Relaxed structures: In3Ga3As5Sb

In In3Ga3As5Sb, one As atom in 20 (site 1 of 5) was replaced by P, Ge or Te. All runs used one cell of 48 atoms, in which the atoms and the lattice relaxed.

In3Ga3As5Sb (P3m1), relaxed in r2SCAN+rVV10:
{"group": "P3m1", "cell": {"a": 4.198, "c": 20.713}, "sites": [["As", "1a", 0, 0, 0.3375], ["As", "1a", 0, 0, 0.839], ["As", "1b", "1/3", "2/3", 0.4908], ["As", "1b", "1/3", "2/3", 0.9929], ["As", "1c", "2/3", "1/3", 0.1656], ["Ga", "1a", 0, 0, 0.4553], ["Ga", "1a", 0, 0, 0.9578], ["Ga", "1c", "2/3", "1/3", 0.805], ["In", "1b", "1/3", "2/3", 0.12], ["In", "1b", "1/3", "2/3", 0.6169], ["In", "1c", "2/3", "1/3", 0.292], ["Sb", "1c", "2/3", "1/3", 0.6772]]}

P substituting for As (site 1 of 5) in In3Ga3As5Sb (P3m1), 1 in 20, relaxed in r2SCAN:
{"group": "P3m1", "cell": {"a": 8.419, "c": 20.774}, "sites": [["As", "1a", 0, 0, 0.4908], ["As", "1b", "1/3", "2/3", 0.1654], ["As", "1c", "2/3", "1/3", 0.3366], ["As", "1c", "2/3", "1/3", 0.8395], ["As", "3d", 0.0001, 0.5, 0.4908], ["As", "3d", 0.1659, 0.3318, 0.8398], ["As", "3d", 0.1667, 0.3333, 0.3373], ["As", "3d", 0.3315, 0.1658, 0.1648], ["As", "3d", 0.5, 0.0001, 0.993], ["Ga", "1b", "1/3", "2/3", 0.8068], ["Ga", "1c", "2/3", "1/3", 0.4547], ["Ga", "1c", "2/3", "1/3", 0.9585], ["Ga", "3d", 0.1631, 0.3263, 0.9588], ["Ga", "3d", 0.1667, 0.3333, 0.455], ["Ga", "3d", 0.3335, 0.1668, 0.805], ["In", "1a", 0, 0, 0.1169], ["In", "1a", 0, 0, 0.617], ["In", "1b", "1/3", "2/3", 0.2917], ["In", "3d", 0.0008, 0.5004, 0.6171], ["In", "3d", 0.3325, 0.1663, 0.2914], ["In", "3d", 0.5002, 0.0004, 0.12], ["P", "1a", 0, 0, 0.9929], ["Sb", "1b", "1/3", "2/3", 0.6783], ["Sb", "3d", 0.3334, 0.1667, 0.6771]]}

P substituting for As (site 1 of 5) in In3Ga3As5Sb (P3m1), 1 in 20, relaxed in PBEsol:
{"group": "P3m1", "cell": {"a": 8.393, "c": 20.698}, "sites": [["As", "1a", 0, 0, 0.4907], ["As", "1b", "1/3", "2/3", 0.1653], ["As", "1c", "2/3", "1/3", 0.3365], ["As", "1c", "2/3", "1/3", 0.8395], ["As", "3d", 0.0001, 0.5001, 0.9929], ["As", "3d", 0.0001, 0.5001, 0.4908], ["As", "3d", 0.1658, 0.3317, 0.8398], ["As", "3d", 0.1667, 0.3334, 0.3372], ["As", "3d", 0.3314, 0.1657, 0.1647], ["Ga", "1b", "1/3", "2/3", 0.807], ["Ga", "1c", "2/3", "1/3", 0.4549], ["Ga", "1c", "2/3", "1/3", 0.9588], ["Ga", "3d", 0.163, 0.3259, 0.9591], ["Ga", "3d", 0.1667, 0.3333, 0.4552], ["Ga", "3d", 0.3336, 0.1668, 0.8051], ["In", "1a", 0, 0, 0.1167], ["In", "1a", 0, 0, 0.6169], ["In", "1b", "1/3", "2/3", 0.2916], ["In", "3d", 0.001, 0.5005, 0.6171], ["In", "3d", 0.3325, 0.1662, 0.2913], ["In", "3d", 0.5002, 0.0004, 0.1199], ["P", "1a", 0, 0, 0.9929], ["Sb", "1b", "1/3", "2/3", 0.6785], ["Sb", "3d", 0.3335, 0.1667, 0.6771]]}

Ge substituting for As (site 1 of 5) in In3Ga3As5Sb (P3m1), 1 in 20, spin-polarized, relaxed in r2SCAN:
{"group": "P3m1", "cell": {"a": 8.397, "c": 20.925}, "sites": [["As", "1a", 0, 0, 0.4899], ["As", "1b", "1/3", "2/3", 0.165], ["As", "1c", "2/3", "1/3", 0.338], ["As", "1c", "2/3", "1/3", 0.8409], ["As", "3d", 0.0022, 0.5011, 0.9929], ["As", "3d", 0.1668, 0.3335, 0.3371], ["As", "3d", 0.1678, 0.3356, 0.8408], ["As", "3d", 0.3319, 0.1659, 0.1664], ["As", "3d", 0.5, 0.0001, 0.4899], ["Ga", "1b", "1/3", "2/3", 0.8051], ["Ga", "1c", "2/3", "1/3", 0.454], ["Ga", "1c", "2/3", "1/3", 0.9602], ["Ga", "3d", 0.1629, 0.3258, 0.9603], ["Ga", "3d", 0.1667, 0.3335, 0.4536], ["Ga", "3d", 0.3322, 0.1661, 0.8068], ["Ge", "1a", 0, 0, 0.9932], ["In", "1a", 0, 0, 0.1173], ["In", "1a", 0, 0, 0.615], ["In", "1b", "1/3", "2/3", 0.2903], ["In", "3d", 0.3343, 0.1671, 0.2911], ["In", "3d", 0.5003, 0.0005, 0.6147], ["In", "3d", 0.501, 0.002, 0.1196], ["Sb", "1b", "1/3", "2/3", 0.6772], ["Sb", "3d", 0.3336, 0.1668, 0.6781]]}

Ge substituting for As (site 1 of 5) in In3Ga3As5Sb (P3m1), 1 in 20, spin-polarized, relaxed in PBEsol:
{"group": "P3m1", "cell": {"a": 8.374, "c": 20.836}, "sites": [["As", "1a", 0, 0, 0.4899], ["As", "1b", "1/3", "2/3", 0.1648], ["As", "1c", "2/3", "1/3", 0.3378], ["As", "1c", "2/3", "1/3", 0.8408], ["As", "3d", 0.0023, 0.5012, 0.9927], ["As", "3d", 0.1668, 0.3336, 0.337], ["As", "3d", 0.1679, 0.3358, 0.8408], ["As", "3d", 0.3316, 0.1658, 0.1662], ["As", "3d", 0.5001, 0.0001, 0.4898], ["Ga", "1b", "1/3", "2/3", 0.805], ["Ga", "1c", "2/3", "1/3", 0.4544], ["Ga", "1c", "2/3", "1/3", 0.9602], ["Ga", "3d", 0.1631, 0.3263, 0.9605], ["Ga", "3d", 0.1667, 0.3335, 0.454], ["Ga", "3d", 0.3321, 0.166, 0.8069], ["Ge", "1a", 0, 0, 0.9928], ["In", "1a", 0, 0, 0.1171], ["In", "1a", 0, 0, 0.6151], ["In", "1b", "1/3", "2/3", 0.2902], ["In", "3d", 0.3343, 0.1671, 0.2912], ["In", "3d", 0.5003, 0.0007, 0.6148], ["In", "3d", 0.501, 0.0021, 0.1195], ["Sb", "1b", "1/3", "2/3", 0.6771], ["Sb", "3d", 0.3336, 0.1668, 0.6783]]}

Te substituting for As (site 1 of 5) in In3Ga3As5Sb (P3m1), 1 in 20, relaxed in r2SCAN:
{"group": "P3m1", "cell": {"a": 8.505, "c": 20.799}, "sites": [["As", "1a", 0, 0, 0.4912], ["As", "1b", "1/3", "2/3", 0.1675], ["As", "1c", "2/3", "1/3", 0.3393], ["As", "1c", "2/3", "1/3", 0.8369], ["As", "3d", 0.1665, 0.3329, 0.3384], ["As", "3d", 0.1675, 0.335, 0.8358], ["As", "3d", 0.3393, 0.1696, 0.1674], ["As", "3d", 0.5001, 0.0002, 0.4909], ["As", "3d", 0.5008, 0.0016, 0.9933], ["Ga", "1b", "1/3", "2/3", 0.7996], ["Ga", "1c", "2/3", "1/3", 0.4577], ["Ga", "1c", "2/3", "1/3", 0.9547], ["Ga", "3d", 0.1665, 0.333, 0.4572], ["Ga", "3d", 0.1797, 0.3594, 0.9531], ["Ga", "3d", 0.3347, 0.1674, 0.802], ["In", "1a", 0, 0, 0.1327], ["In", "1a", 0, 0, 0.6179], ["In", "1b", "1/3", "2/3", 0.2951], ["In", "3d", 0.0034, 0.5017, 0.1211], ["In", "3d", 0.3347, 0.1674, 0.295], ["In", "3d", 0.5006, 0.0013, 0.6175], ["Sb", "1b", "1/3", "2/3", 0.6734], ["Sb", "3d", 0.3334, 0.1667, 0.6752], ["Te", "1a", 0, 0, 0.9937]]}

Te substituting for As (site 1 of 5) in In3Ga3As5Sb (P3m1), 1 in 20, relaxed in PBEsol:
{"group": "P3m1", "cell": {"a": 8.463, "c": 20.797}, "sites": [["As", "1a", 0, 0, 0.4905], ["As", "1b", "1/3", "2/3", 0.1677], ["As", "1c", "2/3", "1/3", 0.3392], ["As", "1c", "2/3", "1/3", 0.8372], ["As", "3d", 0.1664, 0.3329, 0.3383], ["As", "3d", 0.1675, 0.335, 0.8361], ["As", "3d", 0.3396, 0.1698, 0.1674], ["As", "3d", 0.5001, 0.0001, 0.4905], ["As", "3d", 0.501, 0.0021, 0.9937], ["Ga", "1b", "1/3", "2/3", 0.8003], ["Ga", "1c", "2/3", "1/3", 0.4572], ["Ga", "1c", "2/3", "1/3", 0.9552], ["Ga", "3d", 0.1666, 0.3333, 0.4568], ["Ga", "3d", 0.1795, 0.359, 0.9537], ["Ga", "3d", 0.3345, 0.1672, 0.8029], ["In", "1a", 0, 0, 0.1323], ["In", "1a", 0, 0, 0.6164], ["In", "1b", "1/3", "2/3", 0.2948], ["In", "3d", 0.0035, 0.5018, 0.121], ["In", "3d", 0.3347, 0.1673, 0.2945], ["In", "3d", 0.5008, 0.0017, 0.6165], ["Sb", "1b", "1/3", "2/3", 0.6738], ["Sb", "3d", 0.3327, 0.1663, 0.6757], ["Te", "1a", 0, 0, 0.9939]]}

Te substituting for As (site 1 of 5) in In3Ga3As5Sb (P3m1), 1 in 20, relaxed in r2SCAN+rVV10:
{"group": "P3m1", "cell": {"a": 8.468, "c": 20.712}, "sites": [["As", "1a", 0, 0, 0.4911], ["As", "1b", "1/3", "2/3", 0.1676], ["As", "1c", "2/3", "1/3", 0.3394], ["As", "1c", "2/3", "1/3", 0.837], ["As", "3d", 0.1664, 0.3328, 0.3384], ["As", "3d", 0.1674, 0.3349, 0.8358], ["As", "3d", 0.3395, 0.1698, 0.1673], ["As", "3d", 0.5001, 0.0002, 0.4908], ["As", "3d", 0.5009, 0.0018, 0.9932], ["Ga", "1b", "1/3", "2/3", 0.7997], ["Ga", "1c", "2/3", "1/3", 0.4577], ["Ga", "1c", "2/3", "1/3", 0.9549], ["Ga", "3d", 0.1665, 0.333, 0.4573], ["Ga", "3d", 0.1797, 0.3593, 0.9531], ["Ga", "3d", 0.3347, 0.1674, 0.8022], ["In", "1a", 0, 0, 0.1327], ["In", "1a", 0, 0, 0.6178], ["In", "1b", "1/3", "2/3", 0.2952], ["In", "3d", 0.0035, 0.5018, 0.121], ["In", "3d", 0.3348, 0.1674, 0.2949], ["In", "3d", 0.5007, 0.0014, 0.6173], ["Sb", "1b", "1/3", "2/3", 0.6734], ["Sb", "3d", 0.3334, 0.1667, 0.6754], ["Te", "1a", 0, 0, 0.9937]]}
